Crystal record: Li4PbSiP4 (Amm2)

The starting structure is that of Au2PbP2 (Cmcm), with half of the Pb replaced by Si and Au replaced by Li in one ordered arrangement.

How was it computed?
Structure relaxed by PBEsol in the program GPAW. Relaxed separately: the machine-learned potential SevenNet-l3i5.

Computing times, on virtual CPUs of a shared server
Method | k-points | One run
PBEsol (GPAW) | 3×11×11 | 3.2 min on 4 CPUs
SevenNet-l3i5 | n/a | under 1 s on 1 CPU
One run is the wall time to compute the 10-atom cell from scratch, at fixed geometry with those k-points, plus any analysis of its bands, orbitals and charges, which differs between methods.

A machine-learned potential finds that this structure, once disturbed, distorts and gains at least 105 meV per atom. The density of states is a broadened average over interpolated bands, and can be 20% or more from the value at the Fermi level itself. The formation energy's elemental references include orthorhombic P.

What does the calculation predict?
Property | PBEsol | SevenNet-l3i5
Formation energy (eV/atom) | −0.141 | −0.148
Volume per atom (Å³) | 18.42 | 19.73
Density of states at E_F (states/eV per atom) | 0.23 | n/a

It has no band gap in PBEsol.

What is known of its stability?
At 0 K, SevenNet-l3i5 finds it unstable, with imaginary vibration at the zone centre (down to 69i cm⁻¹).

Where are the atoms?
The crystal is orthorhombic (Amm2). Its primitive cell in JSON:
{"lattice_angstrom": [[10.4928, 0.0, 0.0], [0.0, 1.6228, 5.4098], [0.0, -1.6228, 5.4098]], "species": ["Li", "Li", "Li", "Li", "Si", "P", "P", "P", "P", "Pb"], "fractional": [[0.3107, 0.94, 0.94], [0.5, 0.3091, 0.3091], [0.6893, 0.94, 0.94], [0.0, 0.8605, 0.8605], [0.5, 0.5718, 0.5718], [0.673, 0.1631, 0.1631], [0.1981, 0.7369, 0.7369], [0.8019, 0.7369, 0.7369], [0.327, 0.1631, 0.1631], [0.0, 0.5787, 0.5787]]}